Computed properties of KRbIn2As2O (Cm)

KRbIn2As2O was built from Rb2In2As2O (C2/m) by replacing 50% of the Rb by K in an ordered pattern.

Method
We optimised the atoms and lattice with plane-wave HSE06 in our DFT code, keeping the symmetry. For comparison we relaxed it with r2SCAN (our DFT code) and the machine-learned potential SevenNet-l3i5+D3(BJ).

Computing times, on virtual CPUs of a shared AMD EPYC server
Method | k-points | One run
HSE06 (our DFT code) | 7×7×4 | 88 s on 4 CPUs
r2SCAN (our DFT code) | 7×7×4 | 2 min on 1 CPU
MS2 (VASP) | 7×7×4 | not given
TASK (VASP) | 7×7×4 | not given
RS-DDH (our DFT code) | 4×4×2 | 75 s on 1 CPU
SevenNet-l3i5+D3(BJ) | n/a | under 1 s on 1 CPU
One run is the wall time to compute the 7-atom cell from scratch, at fixed geometry with those k-points, plus any analysis of its bands, orbitals and charges, which differs between methods. One run of RS-DDH (our DFT code) leaves out the run for its permittivity.

Structure
The crystal is monoclinic (Cm). Its primitive cell in POSCAR format:
KRbIn2As2O
1.0
6.4957 -2.1389 0.0278
6.4957 2.1389 0.0278
-4.1475 0 6.8425
O As K Rb In
1 2 1 1 2
Direct
0.9978 0.9978 0.9869
0.1933 0.1933 0.7385
0.8074 0.8074 0.2613
0.4461 0.4461 0.7013
0.555 0.555 0.3143
0.1774 0.1774 0.0667
0.8229 0.8229 0.931

In has 3 As at 2.67 to 2.75 and 1 O at 2.08 Å.

Properties
Property | HSE06 | r2SCAN | SevenNet-l3i5+D3(BJ)
Band gap (eV) | 1.46 | 1.24 | n/a
Formation energy (eV/atom) | −0.807 | −0.918 | −0.727
Volume per atom (Å³) | 27.23 | 26.91 | 26.38
Bulk modulus (GPa) | n/a | n/a | 24
Harmonic-mean electron mass (m_e) | n/a | 0.166 | n/a
Shear modulus (GPa) | n/a | n/a | 12

In HSE06 the gap is direct. TASK in the program VASP disagrees on the harmonic-mean electron mass, giving 0.366 m_e. LDA in the program Quantum ESPRESSO disagrees on the band gap, giving 0.58 eV. TASK in the program GPAW has no result, as it didn't converge within the allowed steps.

Stability
At 0 K, HSE06 finds no imaginary vibration at the zone centre.